Relaxed structures: MgSnO2

In MgSnO2, every Sn atom was replaced by Cu or Ge. Each began in the structure of MgSnO2, and the atoms and the lattice relaxed within its symmetry.

MgSnO2 (Pm), unstable to distortion according to a learned potential, relaxed in rev-vdW-DF2 (VASP):
{"group": "Pm", "cell": {"a": 5.444, "b": 3.312, "c": 7.057, "beta": 91.21}, "sites": [["Mg", "1a", 0.6552, 0, 0.7215], ["Mg", "1b", 0.6328, 0.5, 0.3053], ["O", "1a", 0.4443, 0, 0.2527], ["O", "1a", 0.8772, 0, 0.9401], ["O", "1b", 0.6023, 0.5, 0.587], ["O", "1b", 0.9991, 0.5, 0.271], ["Sn", "1a", 0.1632, 0, 0.444], ["Sn", "1b", 0.1258, 0.5, 0.9784]]}

MgCuO2 (Cm), spin-polarized, unstable to distortion according to a learned potential, relaxed in rev-vdW-DF2 (VASP):
{"group": "Cm", "cell": {"a": 5.867, "b": 3.004, "c": 5.034, "beta": 93.35}, "sites": [["Cu", "2a", 0.0109, 0.5, 0.1523], ["Mg", "2a", 0.3004, 0.5, 0.6141], ["O", "2a", 0.1092, 0, 0.4785], ["O", "2a", 0.3295, 0.5, 0.0051]]}

MgGeO2 (Pm), held on the lattice of MgSnO2, relaxed in rev-vdW-DF2 (VASP):
{"group": "Pm", "cell": {"a": 5.445, "b": 3.312, "c": 7.056, "beta": 91.2}, "sites": [["Ge", "1a", 0.161, 0, 0.4088], ["Ge", "1b", 0.0924, 0.5, 0.9867], ["Mg", "1a", 0.6713, 0, 0.7216], ["Mg", "1b", 0.6307, 0.5, 0.3175], ["O", "1a", 0.436, 0, 0.2635], ["O", "1a", 0.8845, 0, 0.9486], ["O", "1b", 0.0006, 0.5, 0.2588], ["O", "1b", 0.6234, 0.5, 0.5946]]}
